Lu6TeSSe (Cm)

Lu6TeSSe was built from Sc6Te2Se (C2/m) by replacing 50% of the Te by S in an ordered pattern, then replacing Sc by Lu.

How was it computed?
GPAW relaxed the cell in PBEsol, with GPAW's PBE PAW data sets, plane waves to 550 eV, Gaussian smearing of 0.1 eV. That geometry also served for mBEEF (VASP). A copy was also relaxed with the machine-learned potential PET-OMat-S and r2SCAN (VASP).

Computing times, on virtual CPUs of a shared Intel Xeon server
Method | k-points | One run
PBEsol (GPAW) | 9×9×4 | 8 min on 8 CPUs
r2SCAN (VASP) | 9×9×4 | not given
mBEEF (VASP) | 9×9×4 | not given
HSE06 (VASP) | 5×5×2 | not given
PET-OMat-S | n/a | under 1 s on 1 CPU
One run is the wall time to compute the 9-atom cell from scratch, at fixed geometry with those k-points, plus any analysis of its bands, orbitals and charges, which differs between methods.

The formation energy's elemental references include the S8 molecule. mBEEF is a meta-GGA that was fitted to molecules, solids and adsorption together. The density of states is a broadened average over interpolated bands, and can be 20% or more from the value at the Fermi level itself.

Where are the atoms?
The crystal is monoclinic (Cm). Its primitive cell in POSCAR format:
Lu6TeSSe
1.0
5.9726 -1.8742 -0.0403
5.9726 1.8742 -0.0403
-0.6338 0 9.5221
Lu Se S Te
6 1 1 1
Direct
0.045 0.045 0.2903
0.9275 0.9275 0.7269
0.3569 0.3569 0.0499
0.6507 0.6507 0.9093
0.3586 0.3586 0.4539
0.6407 0.6407 0.5616
0.0099 0.0099 0.0005
0.2687 0.2687 0.769
0.742 0.742 0.2384

What does the calculation predict?
Formation energy (eV/atom): PBEsol gives −0.965, PET-OMat-S gives −0.937
Volume per atom (Å³): PBEsol gives 23.68, PET-OMat-S gives 25.22, r2SCAN gives 24.93
Bulk modulus (GPa): PET-OMat-S gives 50
Density of states at E_F (states/eV per atom): PBEsol gives 0.73, r2SCAN gives 0.65, mBEEF gives 0.62

It has no band gap in PBEsol, and the states at the Fermi level are mainly Lu d.

What is known of its stability?
At 0 K, PET-OMat-S finds no imaginary vibration in a supercell of 36 atoms.